Relaxed structures: WMoSeTe3

In WMoSeTe3, one Se atom in 4 was replaced by P or Bi. All runs used one cell of 24 atoms, in which the atoms and the lattice relaxed.

P substituting for Se in WMoSeTe3 (P3m1), 1 in 4, spin-polarized, relaxed in rev-vdW-DF2 (VASP):
{"group": "P3m1", "cell": {"a": 6.962, "c": 13.642}, "sites": [["Mo", "1a", 0, 0, 0.244], ["Mo", "3d", 0.0005, 0.5003, 0.2431], ["P", "1a", 0, 0, 0.868], ["Se", "3d", 0.0009, 0.5005, 0.8808], ["Te", "1a", 0, 0, 0.6252], ["Te", "1c", "2/3", "1/3", 0.1093], ["Te", "1c", "2/3", "1/3", 0.3775], ["Te", "3d", 0.1658, 0.3315, 0.1088], ["Te", "3d", 0.167, 0.3339, 0.3779], ["Te", "3d", 0.5006, 0.0011, 0.6283], ["W", "1c", "2/3", "1/3", 0.7647], ["W", "3d", 0.1641, 0.3282, 0.7648]]}

Bi substituting for Se in WMoSeTe3 (P3m1), 1 in 4, relaxed in rev-vdW-DF2 (VASP):
{"group": "P3m1", "cell": {"a": 7.003, "c": 13.818}, "sites": [["Bi", "1a", 0, 0, 0.8984], ["Mo", "1a", 0, 0, 0.2458], ["Mo", "3d", 0.5006, 0.0013, 0.2464], ["Se", "3d", 0.5001, 0.0002, 0.8731], ["Te", "1a", 0, 0, 0.6294], ["Te", "1c", "2/3", "1/3", 0.1132], ["Te", "1c", "2/3", "1/3", 0.3791], ["Te", "3d", 0.1664, 0.3329, 0.3785], ["Te", "3d", 0.1671, 0.3343, 0.1145], ["Te", "3d", 0.5009, 0.0018, 0.6223], ["W", "1c", "2/3", "1/3", 0.7577], ["W", "3d", 0.1711, 0.3422, 0.7573]]}
